Trigonal CaPdCl6 from first principles

CaPdCl6 was modelled from SrPdF6 (R-3m) by replacing F by Cl, then replacing Sr by Ca.

How was it computed?
VASP relaxed the cell in r2SCAN+D3(BJ), with PBE PAW potentials (Cl, Ca_sv, Pd), a 520 eV cutoff, Gaussian smearing of 0.02 eV. A copy was also relaxed with the hybrid HSE06+D3 (VASP).

Computing times, on virtual CPUs of a shared Intel Xeon server
Method | k-points | One run
r2SCAN+D3(BJ) (VASP) | 5×5×5 | not given
r2SCAN+D3(BJ) (GPAW) | 5×5×5 | 6.8 min on 2 CPUs
TPSS (Quantum ESPRESSO) | 5×5×5 | not given
HLE17 (VASP) | 5×5×5 | not given
HSE06+D3 (VASP) | 3×3×3 | not given
M05-2X (VASP) | 3×3×3 | not given
PBEsol+DMFT (w2dynamics) | 6×6×6 | not given
One run is the wall time to compute the 8-atom cell from scratch, at fixed geometry with those k-points, plus any analysis of its bands, orbitals and charges, which differs between methods. Semilocal runs correct the energies, forces and stresses of HSE06+D3 (VASP) for a coarse k-mesh, and a single run's time leaves them out. DMFT's k-points and times are for primitive cells, which can have fewer atoms, and one run covers its bands and all the iterations of its loop.

A machine-learned potential finds that this structure, once disturbed, distorts and gains at least 22 meV per atom. HSE06+D3 (VASP): In tests on layered crystals, this functional mostly had a layer's own lattice within 1%, but put the layers 2 to 3% too far apart. The HSE06+D3 k-mesh is coarse, which can put its gap about 0.05 eV off. A review of the runs doubts the band gap from M05-2X (VASP), as the run may have ended in a false, metastable or unconverged electronic or spin state.

What does the calculation predict?
Property | Method and value
Band gap (eV) | r2SCAN+D3(BJ) gives 1.17, HSE06+D3 gives 2.27
Formation energy (eV/atom) | r2SCAN+D3(BJ) gives −1.343
Volume per atom (Å³) | r2SCAN+D3(BJ) gives 28.00, HSE06+D3 gives 29.11
Harmonic-mean hole mass (m_e) | r2SCAN+D3(BJ) gives 2.58

In r2SCAN+D3(BJ) the gap is nearly direct; the valence edge is mainly Cl p; the conduction edge is mainly Pd d and Cl p. M05-2X typically makes a semiconductor's gap 2.1 eV too wide. The hybrid M05-2X in the program VASP disagrees on the band gap, giving 4.49 eV. HLE17 in the program VASP disagrees on the harmonic-mean hole mass, giving 3.42 m_e. Dynamical mean-field theory (PBEsol+DMFT in w2dynamics; U = 5.2 eV and J = 0.7 eV on Pd d; a static U of 4 eV on Cl p) describes the paramagnet at 600 K. Such results depend on U and J, and a gap is typically 0.6 eV off. The paramagnet is an insulator, whose states are 10% Pd d just below the gap and 38% just above. It has a gap of about 1.6 eV and no large unscreened d moment.

What is known of its stability?
At 0 K, the machine-learned potential PET-OMat-S+D3(BJ) finds it unstable, with imaginary vibration at the zone centre (down to 60i cm⁻¹).

Where are the atoms?
The crystal is trigonal (R-3m). Its primitive cell in JSON:
{"lattice_angstrom": [[5.345, 3.0859, 2.2636], [-5.345, 3.0859, 2.2636], [0.0, -6.1719, 2.2636]], "species": ["Cl", "Cl", "Cl", "Cl", "Cl", "Cl", "Ca", "Pd"], "fractional": [[0.8034, 0.4983, 0.8034], [0.1966, 0.5017, 0.1966], [0.8034, 0.8034, 0.4983], [0.1966, 0.1966, 0.5017], [0.4983, 0.8034, 0.8034], [0.5017, 0.1966, 0.1966], [0.0, 0.0, 0.0], [0.5, 0.5, 0.5]]}